ScBi2Se4 (R-3m)

This crystal was derived from InBi2Se4 (R-3m) by replacing In by Sc.

We optimised the atoms and lattice with plane-wave r2SCAN+rVV10 in our DFT code, keeping the symmetry. For comparison we relaxed it with rVV10 (our DFT code), LDA (VASP) and vdW-DF3-opt1 (Quantum ESPRESSO).

Computing times, on virtual CPUs of a shared AMD EPYC server
Method | k-points | One run
r2SCAN+rVV10 (our DFT code) | 9×9×9 | 1.7 min on 1 CPU
rVV10 (our DFT code) | 9×9×9 | 60 s on 1 CPU
LDA (VASP) | 9×9×9 | not given
vdW-DF3-opt1 (Quantum ESPRESSO) | 9×9×9 | not given
r2SCAN (our DFT code) | 9×9×9 | 76 s on 1 CPU
HSE06 (our DFT code) | 7×7×7 | 67 s on 8 CPUs
HISS (our DFT code) | 7×7×7 | 67 s on 8 CPUs
One run is the wall time to compute the 7-atom cell from scratch, at fixed geometry with those k-points, plus any analysis of its bands, orbitals and charges, which differs between methods.

vdW-DF3-opt1 is a nonlocal van der Waals functional of the third generation, whose exchange and kernel were fitted together to molecular dimers. The density of states is a broadened average over interpolated bands, and can be 20% or more from the value at the Fermi level itself.

The crystal is trigonal (R-3m). Its primitive cell in POSCAR format:
ScBi2Se4
1.0
1.9456 3.37 0
-1.9456 3.37 0
0 -2.2466 14.0851
Se Sc Bi
4 1 2
Direct
0.1367 0.1367 0.4102
0.8633 0.8633 0.5898
0.2975 0.2975 0.8924
0.7025 0.7025 0.1076
0 0 0
0.4291 0.4291 0.2873
0.5709 0.5709 0.7127

Method | Formation energy (eV/atom) | Volume per atom (Å³) | Density of states at E_F (states/eV per atom) | Highest phonon at Γ (cm⁻¹)
r2SCAN+rVV10 | −0.822 | 26.39 | 0.41 | n/a
rVV10 | −0.707 | 27.55 | 0.46 | 247
LDA | −0.725 | 24.89 | 0.38 | n/a
vdW-DF3-opt1 | −0.738 | 25.91 | 0.40 | n/a

It has no band gap in r2SCAN+rVV10, and the states at the Fermi level are mainly Bi p and Se p. It has none in HSE06 or HISS either. The tight-binding model GFN1-xTB disagrees on the volume per atom, giving 22.70 Å³.

At 0 K, r2SCAN+rVV10 finds almost no stiffness against one strain.